Crystal record: LaYIn2O6 (P4/mmm)

This crystal was modelled from LaYSc2O6 (P4/mmm; itself made from LaAlO3 by substitution) by replacing Sc by In.

How was it computed?
VASP relaxed the cell in r2SCAN, with PBE PAW potentials (O, Y_sv, In_d, La), a 520 eV cutoff, Gaussian smearing of 0.02 eV. That geometry also served for the hybrid HSEsol (VASP). A copy was also relaxed with PBEsol (GPAW) and the machine-learned potential SevenNet-0.

Computing times, on virtual CPUs of a shared Intel Xeon server
Method | k-points | One run
r2SCAN (VASP) | 6×6×3 | not given
r2SCAN (GPAW) | 6×6×3 | 6.7 min on 4 CPUs
PBEsol (GPAW) | 6×6×3 | 2.7 min on 4 CPUs
TPSS (VASP) | 6×6×3 | not given
HSEsol (VASP) | 4×4×2 | not given
SevenNet-0 | n/a | under 1 s on 1 CPU
One run is the wall time to compute the 10-atom cell from scratch, at fixed geometry with those k-points, plus any analysis of its bands, orbitals and charges, which differs between methods.

A machine-learned potential finds that this structure, once disturbed, distorts and gains at least 426 meV per atom.

What does the calculation predict?
Property | r2SCAN | HSEsol | PBEsol | SevenNet-0
Band gap (eV) | 2.10 | 2.97 | 1.60 | n/a
Formation energy (eV/atom) | −2.386 | n/a | −2.124 | −2.088
Volume per atom (Å³) | 13.93 | n/a | 13.75 | 14.32
Harmonic-mean electron mass (m_e) | 0.706 | n/a | n/a | n/a

In r2SCAN the gap is indirect; the valence edge is mainly O p and In d; the conduction edge is mainly Y d and La d.

What is known of its stability?
At 0 K, SevenNet-0 finds it unstable, with imaginary vibration at the zone centre (down to 237i cm⁻¹).

Where are the atoms?
data_LaYIn2O6
_symmetry_space_group_name_H-M 'P4/mmm'
_symmetry_Int_Tables_number 123
_cell_length_a 4.115
_cell_length_b 4.115
_cell_length_c 8.227
_cell_angle_alpha 90
_cell_angle_beta 90
_cell_angle_gamma 90
loop_
_atom_site_label
_atom_site_fract_x
_atom_site_fract_y
_atom_site_fract_z
O1 0 0.5 0.2445
O2 0 0 0
O3 0 0 0.5
In1 0 0 0.2481
Y1 0.5 0.5 0
La1 0.5 0.5 0.5

In has 6 O at 2.04 to 2.07 Å.